Relaxed structures: Al5P2As2Sb

Films of Al5P2As2Sb with (010) faces were cut to different thicknesses. Each has the bulk's composition, and bare surfaces. Indices refer to the conventional cell of the ordered crystal (Cm). The in-plane lattice was held at the bulk's, and all atoms relaxed.

Al5P2As2Sb (Cm), relaxed in PBEsol:
{"group": "Cm", "cell": {"a": 13.315, "b": 4.021, "c": 9.846, "beta": 119.52}, "sites": [["Al", "2a", 0.1024, 0.5, 0.4236], ["Al", "2a", 0.1978, 0, 0.797], ["Al", "2a", 0.3179, 0.5, 0.2103], ["Al", "2a", 0.3908, 0, 0.5877], ["Al", "2a", 0.4911, 0.5, 0.9808], ["As", "2a", 0.2967, 0.5, 0.9473], ["As", "2a", 0.4937, 0.5, 0.7338], ["P", "2a", 0.2006, 0, 0.5573], ["P", "2a", 0.4047, 0, 0.3549], ["Sb", "2a", 0.1044, 0.5, 0.1573]]}

The (010) surface of Al5P2As2Sb (Cm), 4.0 Å film, relaxed in HSE06:
20
Lattice="12.0651 -0.0006 0 -2.6919 9.4864 0 0 0 15.0104" pbc="T T F"
Sb 10.555 0.575 5.883
As 6.407 6.176 6.216
As 5.07 2.406 6.325
P -0.135 4.424 6.489
P 1.117 8.147 6.581
Al 10.302 2.892 7.128
Al 6.18 8.426 7.098
Al 4.91 4.615 7.32
Al 3.534 0.835 7.36
Al -0.402 6.562 7.375
Al 6.977 1.819 7.635
Al 8.221 5.578 7.651
Al -2.468 9.358 7.69
Al 1.494 3.683 7.913
Al 2.924 7.636 7.882
P 8.495 3.403 8.43
P 4.552 9.167 8.522
As 9.757 7.149 8.686
As 1.72 1.433 8.794
Sb 3.176 5.319 9.128

The (010) surface of Al5P2As2Sb (Cm), 4.0 Å film, relaxed in PBEsol:
20
Lattice="12.044 0 0 -2.6867 9.4725 0 0 0 15.0104" pbc="T T F"
Sb 10.516 0.579 5.889
As 6.396 6.172 6.214
As 5.067 2.404 6.304
P -0.152 4.419 6.459
P 1.106 8.138 6.542
Al 6.175 8.41 7.139
Al 10.285 2.886 7.163
Al 4.915 4.602 7.337
Al 3.54 0.833 7.363
Al -0.39 6.55 7.386
Al 6.975 1.813 7.624
Al 8.219 5.57 7.647
Al -2.45 9.338 7.674
Al 2.92 7.622 7.847
Al 1.496 3.674 7.872
P 8.472 3.402 8.469
P 4.527 9.155 8.552
As 9.745 7.141 8.706
As 1.717 1.436 8.797
Sb 3.151 5.315 9.121

The (010) surface of Al5P2As2Sb (Cm), 4.0 Å film, relaxed in r2SCAN:
20
Lattice="12.068 0.0003 0 -2.6918 9.4893 0 0 0 15.0104" pbc="T T F"
Sb 10.558 0.575 5.874
As 6.406 6.177 6.228
As 5.07 2.408 6.34
P -0.131 4.426 6.494
P 1.122 8.148 6.589
Al 10.307 2.893 7.119
Al 6.182 8.43 7.09
Al 4.908 4.618 7.322
Al 3.534 0.835 7.359
Al -0.401 6.565 7.372
Al 6.979 1.82 7.638
Al 8.222 5.579 7.651
Al -2.472 9.363 7.688
Al 1.494 3.685 7.92
Al 2.927 7.637 7.891
P 8.502 3.404 8.421
P 4.557 9.171 8.517
As 9.758 7.153 8.67
As 1.718 1.432 8.783
Sb 3.178 5.32 9.136

The (010) surface of Al5P2As2Sb (Cm), 6.0 Å film, relaxed in HSE06:
30
Lattice="12.0651 -0.0006 0 -2.6919 9.4864 0 0 0 17.0209" pbc="T T F"
Sb 10.706 0.522 6.079
As 5.474 2.224 6.295
As 6.765 6.131 6.284
P -0.094 4.359 6.402
P 1.288 8.104 6.413
Al 5.034 4.54 6.823
Al 3.567 0.847 6.909
Al 10.184 2.967 6.898
Al -0.424 6.603 6.932
Al 6.109 8.388 6.892
Al 11.85 0.067 8.51
As 1.808 1.504 8.51
Al 6.605 1.906 8.51
P 8.513 3.416 8.51
Al 0.928 3.858 8.51
Sb 3.153 5.278 8.51
Al 7.825 5.723 8.51
As 9.86 7.17 8.51
Al 2.417 7.826 8.51
P 4.503 9.053 8.51
Al 3.567 0.847 10.111
Al 10.184 2.967 10.123
Al -0.424 6.603 10.089
Al 6.109 8.388 10.129
Al 5.034 4.54 10.198
P -0.094 4.359 10.619
P 1.288 8.104 10.608
As 5.474 2.224 10.726
As 6.765 6.131 10.737
Sb 10.706 0.522 10.942

The (010) surface of Al5P2As2Sb (Cm), 6.0 Å film, relaxed in PBEsol:
30
Lattice="12.044 0 0 -2.6867 9.4725 0 0 0 17.0209" pbc="T T F"
Sb 10.697 0.52 6.072
As 5.478 2.213 6.284
As 6.765 6.122 6.272
P -0.085 4.348 6.383
P 1.294 8.091 6.396
Al 5.037 4.529 6.846
Al 3.567 0.847 6.928
Al 10.171 2.96 6.914
Al -0.414 6.59 6.949
Al 6.108 8.374 6.91
Al 11.806 0.072 8.51
As 1.789 1.507 8.51
Al 6.579 1.909 8.51
P 8.484 3.416 8.51
Al 0.895 3.856 8.51
Sb 3.131 5.277 8.51
Al 7.791 5.721 8.51
As 9.831 7.161 8.51
Al 2.391 7.832 8.51
P 4.485 9.045 8.51
Al 3.567 0.847 10.093
Al 10.171 2.96 10.107
Al -0.414 6.59 10.072
Al 6.108 8.374 10.111
Al 5.037 4.529 10.175
P -0.085 4.348 10.638
P 1.294 8.091 10.624
As 5.478 2.213 10.737
As 6.765 6.122 10.749
Sb 10.697 0.52 10.949

The (010) surface of Al5P2As2Sb (Cm), 6.0 Å film, relaxed in r2SCAN:
30
Lattice="12.068 0.0003 0 -2.6918 9.4893 0 0 0 17.0209" pbc="T T F"
Sb 10.708 0.522 6.074
As 5.474 2.225 6.299
As 6.766 6.133 6.288
P -0.097 4.364 6.403
P 1.283 8.109 6.414
Al 5.039 4.541 6.815
Al 3.566 0.85 6.904
Al 10.185 2.969 6.889
Al -0.428 6.607 6.927
Al 6.111 8.389 6.885
Al 11.857 0.067 8.51
As 1.81 1.505 8.51
Al 6.611 1.905 8.51
P 8.52 3.414 8.51
Al 0.93 3.859 8.51
Sb 3.16 5.277 8.51
Al 7.833 5.723 8.51
As 9.864 7.174 8.51
Al 2.419 7.828 8.51
P 4.508 9.054 8.51
Al 3.566 0.85 10.117
Al 10.185 2.969 10.132
Al -0.428 6.607 10.094
Al 6.111 8.389 10.136
Al 5.039 4.541 10.206
P -0.097 4.364 10.618
P 1.283 8.109 10.607
As 5.474 2.225 10.722
As 6.766 6.133 10.733
Sb 10.708 0.522 10.947

The (010) surface of Al5P2As2Sb (Cm), 8.0 Å film, relaxed in HSE06:
40
Lattice="12.0651 -0.0006 0 -2.6919 9.4864 0 0 0 19.0313" pbc="T T F"
Sb 10.663 0.521 6.006
As 5.501 2.245 6.257
As 6.764 6.154 6.299
P -0.078 4.324 6.408
P 1.291 8.099 6.411
Al 5.08 4.536 6.911
Al 3.652 0.839 6.985
Al 10.243 2.922 7.025
Al 6.163 8.392 7.033
Al -0.342 6.547 7.052
Al 9.305 9.474 8.269
Al 6.667 1.922 8.406
Al 1.029 3.793 8.414
Al 7.902 5.701 8.429
Al 2.487 7.811 8.416
As 1.887 1.464 8.521
P 8.567 3.406 8.592
Sb 3.203 5.272 8.555
As 9.949 7.11 8.581
P 4.52 9.069 8.579
P 1.188 8.15 10.439
Sb 10.581 0.528 10.476
As 5.262 2.367 10.45
P -0.167 4.326 10.452
As 6.574 6.207 10.51
Al 3.215 0.958 10.603
Al 9.865 3.067 10.616
Al -0.712 6.666 10.625
Al 5.716 8.536 10.617
Al 4.618 4.731 10.762
Al 7.037 1.804 11.98
Al 1.476 3.649 11.998
Al 8.339 5.582 12.047
Al 2.864 7.665 12.007
Al -2.299 9.28 12.121
P 8.669 3.355 12.62
P 4.608 9.067 12.623
As 2.077 1.411 12.733
As -1.877 6.989 12.775
Sb 3.285 5.265 13.025

The (010) surface of Al5P2As2Sb (Cm), 8.0 Å film, relaxed in PBEsol:
40
Lattice="12.044 0 0 -2.6867 9.4725 0 0 0 19.0313" pbc="T T F"
Sb 10.646 0.522 6
As 5.508 2.235 6.247
As 6.762 6.148 6.292
P -0.075 4.314 6.389
P 1.293 8.085 6.392
Al 5.089 4.522 6.94
Al 3.66 0.837 7.009
Al 10.233 2.914 7.054
Al -0.329 6.532 7.077
Al 6.168 8.378 7.068
Al 9.279 9.462 8.265
Al 6.65 1.922 8.408
Al 1.012 3.788 8.407
Al 7.877 5.696 8.431
Al 2.472 7.808 8.409
As 1.875 1.465 8.525
P 8.542 3.406 8.606
Sb 3.188 5.268 8.56
As 9.923 7.1 8.589
P 4.503 9.059 8.59
As 5.244 2.364 10.442
P -0.175 4.323 10.441
P 1.176 8.142 10.425
Sb 10.553 0.531 10.472
As 6.554 6.201 10.506
Al 3.199 0.96 10.601
Al 9.837 3.071 10.623
Al -0.716 6.659 10.623
Al 5.691 8.524 10.624
Al 4.6 4.725 10.766
Al 7.037 1.796 11.954
Al 1.489 3.642 11.963
Al 8.338 5.573 12.023
Al 2.868 7.65 11.977
Al -2.277 9.258 12.091
P 8.658 3.349 12.639
P 4.603 9.05 12.642
As 2.083 1.412 12.739
As -1.858 6.972 12.784
Sb 3.28 5.258 13.031

The (010) surface of Al5P2As2Sb (Cm), 8.0 Å film, relaxed in r2SCAN:
40
Lattice="12.068 0.0003 0 -2.6918 9.4893 0 0 0 19.0313" pbc="T T F"
Sb 10.671 0.521 6.009
As 5.503 2.244 6.263
As 6.77 6.155 6.306
P -0.082 4.328 6.41
P 1.287 8.103 6.411
Al 5.084 4.537 6.893
Al 3.648 0.842 6.971
Al 10.239 2.927 7.012
Al -0.349 6.553 7.04
Al 6.161 8.394 7.017
Al 9.311 9.478 8.28
Al 6.67 1.922 8.41
Al 1.03 3.792 8.414
Al 7.907 5.704 8.434
Al 2.489 7.813 8.413
As 1.89 1.465 8.514
Sb 3.207 5.272 8.538
P 8.571 3.407 8.59
As 9.953 7.113 8.576
P 4.525 9.07 8.573
P 1.191 8.152 10.441
Sb 10.587 0.527 10.493
As 5.265 2.369 10.455
P -0.163 4.325 10.458
As 6.578 6.21 10.518
Al 3.219 0.959 10.597
Al 9.869 3.068 10.618
Al -0.71 6.666 10.622
Al 5.718 8.537 10.618
Al 4.622 4.733 10.752
Al 7.031 1.808 11.991
Al 1.473 3.649 12.014
Al 2.859 7.672 12.02
Al 8.336 5.587 12.06
Al -2.296 9.282 12.138
P 8.667 3.358 12.62
P 4.606 9.073 12.621
As 2.082 1.41 12.725
As -1.877 6.989 12.768
Sb 3.291 5.266 13.022
